Relaxed structures: Mo

Films of Mo with (311) faces were cut to different thicknesses. Each has the bulk's composition, and bare surfaces. The in-plane lattice was held at the bulk's, and all atoms relaxed.

The (311) surface of Mo (Im-3m), 3.8 Å film, relaxed in PBEsol (GPAW):
8
Lattice="4.4262 0 0 -2.2131 7.34 0 0 0 16.3048" pbc="T T F"
Mo 2.213 5.09 6.967
Mo 2.213 2.196 7.105
Mo 0 6.677 7.211
Mo 0 4.099 8.104
Mo 0 1.24 8.201
Mo 2.213 6.002 9.094
Mo 2.213 3.142 9.199
Mo 2.213 0.248 9.338

The (311) surface of Mo (Im-3m), 4.7 Å film, relaxed in PBEsol (GPAW):
10
Lattice="4.4262 0 0 -2.2131 7.34 0 0 0 17.2491" pbc="T T F"
Mo 2.213 4.785 6.754
Mo 2.213 2.192 7.113
Mo 0 6.887 7.56
Mo 0 4.086 7.904
Mo 0 1.375 8.341
Mo 2.213 5.965 8.908
Mo 2.213 3.254 9.345
Mo 2.213 0.453 9.689
Mo 0 5.148 10.136
Mo 0 2.555 10.495

The (311) surface of Mo (Im-3m), 5.7 Å film, relaxed in PBEsol (GPAW):
12
Lattice="4.4262 0 0 -2.2131 7.34 0 0 0 18.1933" pbc="T T F"
Mo 2.213 4.568 6.719
Mo 2.213 2.053 7.143
Mo 0 6.774 7.541
Mo 0 4.076 7.913
Mo 0 1.385 8.367
Mo 2.213 6.048 8.787
Mo 2.213 3.294 9.407
Mo 2.213 0.617 9.826
Mo 0 5.265 10.281
Mo 0 2.568 10.652
Mo 2.213 7.289 11.05
Mo 2.213 4.774 11.474

The (311) surface of Mo (Im-3m), 6.6 Å film, relaxed in PBEsol (GPAW):
14
Lattice="4.4262 0 0 -2.2131 7.34 0 0 0 19.1375" pbc="T T F"
Mo 2.213 4.654 6.707
Mo 2.213 2.075 7.148
Mo 0 6.653 7.526
Mo 0 4.045 7.904
Mo 0 1.385 8.369
Mo 2.213 6.026 8.813
Mo 2.213 3.33 9.363
Mo 2.213 0.674 9.775
Mo 0 5.318 10.324
Mo 0 2.619 10.769
Mo 2.213 7.299 11.233
Mo 2.213 4.69 11.611
Mo 2.213 1.929 11.989
Mo 0 6.689 12.43
